Monoclinic Y2ScCuAg2O6 from first principles

Y2ScCuAg2O6 was modelled from ScCuO2 (R-3m) by replacing 66.7% of the Sc by Y in an ordered pattern, then replacing 66.7% of the Cu by Ag in an ordered pattern.

r2SCAN: meta-GGA DFT (our DFT code), gave the structure
HSE06: hybrid DFT (our DFT code), at the r2SCAN geometry
PBEsol: plane-wave DFT (our DFT code), relaxed for itself
mTASK: meta-GGA DFT (VASP), at the r2SCAN geometry

Computing times, on virtual CPUs of a shared AMD EPYC server
Method | k-points | One run
r2SCAN (our DFT code) | 5×5×4 | 1.7 min on 1 CPU
PBEsol (our DFT code) | 5×5×4 | 65 s on 1 CPU
mTASK (VASP) | 5×5×4 | not given
B1WC (VASP) | 3×3×3 | not given
HSE06 (our DFT code) | 3×3×3 | 82 s on 1 CPU
One run is the wall time to compute the 12-atom cell from scratch, at fixed geometry with those k-points, plus any analysis of its bands, orbitals and charges, which differs between methods.

mTASK is a more strongly nonlocal form of the meta-GGA TASK, made for the gaps of low-dimensional materials.

Monoclinic, C2 (No. 5), with a = 5.909 Å, b = 10.233 Å, c = 6.312 Å, β = 107.4°
O 4c (0.094, 0.0087, 0.309), 4c (0.107, 0.3260, 0.338), 4c (0.133, 0.6656, 0.338)
Y 2b (0, 0.5006, 1/2), 2b (0, 0.8352, 1/2)
Sc 2b (0, 0.1671, 1/2)
Cu 2a (0, 0.0106, 0)
Ag 2a (0, 0.3219, 0), 2a (0, 0.6640, 0)

Y has 6 O at 2.23 to 2.34 Å; Sc has 6 O at 2.10 to 2.19 Å.

Band gap (eV): r2SCAN gives 2.56, HSE06 gives 3.62, PBEsol gives 2.34, mTASK gives 3.17
Formation energy (eV/atom): r2SCAN gives −2.505, PBEsol gives −2.322
Volume per atom (Å³): r2SCAN gives 15.17, PBEsol gives 14.89
Mean static permittivity: r2SCAN gives 11.3, PBEsol gives 12.3
Bulk modulus (GPa): PBEsol gives 126
Harmonic-mean electron mass (m_e): r2SCAN gives 0.670, PBEsol gives 0.657
Long-wavelength refractive index: r2SCAN gives 2.21, PBEsol gives 2.33

In r2SCAN the gap is nearly direct in this ordered cell.

At 0 K, r2SCAN finds no imaginary vibration at the zone centre. Its r2SCAN energy of mixing from Y2ScCu3O6 and Y2ScAg3O6 in the C2/m structure is +14 meV/atom.